Relaxed structures: Ag5Al4

Biaxial strain was applied to Ag5Al4 in the (010) plane. Positive strain is tensile. Indices refer to the conventional cell of the ordered crystal (Immm). On the cubic axes of the simpler crystal in which Al and Ag aren't told apart, (010) is of the type {110}. The atoms and the rest of the lattice relaxed, so that the only stress is the imposed one.

Ag5Al4 (Immm), -2.4% biaxial strain in the (010) plane, relaxed in r2SCAN (VASP):
{"group": "Immm", "cell": {"a": 3.786, "b": 8.519, "c": 9.116}, "sites": [["Ag", "2b", 0, 0.5, 0.5], ["Ag", "4h", 0, 0.1696, 0.5], ["Ag", "4j", 0, 0.5, 0.1822], ["Al", "8l", 0, 0.1685, 0.1622]]}

Ag5Al4 (Immm), -2.4% biaxial strain in the (010) plane, relaxed in PBEsol (VASP):
{"group": "Immm", "cell": {"a": 3.753, "b": 8.492, "c": 9.114}, "sites": [["Ag", "2b", 0, 0.5, 0.5], ["Ag", "4h", 0, 0.1686, 0.5], ["Ag", "4j", 0, 0.5, 0.1815], ["Al", "8l", 0, 0.1688, 0.1615]]}

Ag5Al4 (Immm), -1.2% biaxial strain in the (010) plane, relaxed in r2SCAN (VASP):
{"group": "Immm", "cell": {"a": 3.833, "b": 8.624, "c": 8.906}, "sites": [["Ag", "2a", 0, 0, 0], ["Ag", "4g", 0, 0.3277, 0], ["Ag", "4i", 0, 0, 0.3215], ["Al", "8l", 0, 0.3331, 0.3362]]}

Ag5Al4 (Immm), -1.2% biaxial strain in the (010) plane, relaxed in PBEsol (VASP):
{"group": "Immm", "cell": {"a": 3.799, "b": 8.596, "c": 8.886}, "sites": [["Ag", "2a", 0, 0, 0], ["Ag", "4g", 0, 0.3287, 0], ["Ag", "4i", 0, 0, 0.3225], ["Al", "8l", 0, 0.3331, 0.3365]]}

Ag5Al4 (Immm), +1.2% biaxial strain in the (010) plane, relaxed in r2SCAN (VASP):
{"group": "Immm", "cell": {"a": 3.926, "b": 8.558, "c": 8.833}, "sites": [["Ag", "2a", 0, 0, 0], ["Ag", "4g", 0, 0.3279, 0], ["Ag", "4i", 0, 0, 0.3224], ["Al", "8l", 0, 0.3332, 0.3358]]}

Ag5Al4 (Immm), +1.2% biaxial strain in the (010) plane, relaxed in PBEsol (VASP):
{"group": "Immm", "cell": {"a": 3.892, "b": 8.52, "c": 8.805}, "sites": [["Ag", "2a", 0, 0, 0], ["Ag", "4g", 0, 0.3288, 0], ["Ag", "4i", 0, 0, 0.3234], ["Al", "8l", 0, 0.3331, 0.3361]]}

Ag5Al4 (Immm), +2.4% biaxial strain in the (010) plane, relaxed in r2SCAN (VASP):
{"group": "Immm", "cell": {"a": 3.973, "b": 8.455, "c": 8.938}, "sites": [["Ag", "2a", 0, 0, 0], ["Ag", "4g", 0, 0.3296, 0], ["Ag", "4i", 0, 0, 0.3205], ["Al", "8l", 0, 0.3323, 0.3364]]}

Ag5Al4 (Immm), +2.4% biaxial strain in the (010) plane, relaxed in PBEsol (VASP):
{"group": "Immm", "cell": {"a": 3.938, "b": 8.413, "c": 8.909}, "sites": [["Ag", "2a", 0, 0, 0], ["Ag", "4g", 0, 0.3304, 0], ["Ag", "4i", 0, 0, 0.3215], ["Al", "8l", 0, 0.3321, 0.3369]]}

Ag5Al4 (Immm), +2.4% biaxial strain in the (010) plane, other dimensions held, relaxed in r2SCAN (VASP):
{"group": "Immm", "cell": {"a": 3.973, "b": 8.709, "c": 8.938}, "sites": [["Ag", "2a", 0, 0, 0], ["Ag", "4g", 0, 0.3274, 0], ["Ag", "4i", 0, 0, 0.3227], ["Al", "8l", 0, 0.3335, 0.3358]]}

Ag5Al4 (Immm), +2.4% biaxial strain in the (010) plane, other dimensions held, relaxed in PBEsol (VASP):
{"group": "Immm", "cell": {"a": 3.938, "b": 8.675, "c": 8.909}, "sites": [["Ag", "2a", 0, 0, 0], ["Ag", "4g", 0, 0.3284, 0], ["Ag", "4i", 0, 0, 0.3238], ["Al", "8l", 0, 0.3334, 0.3361]]}
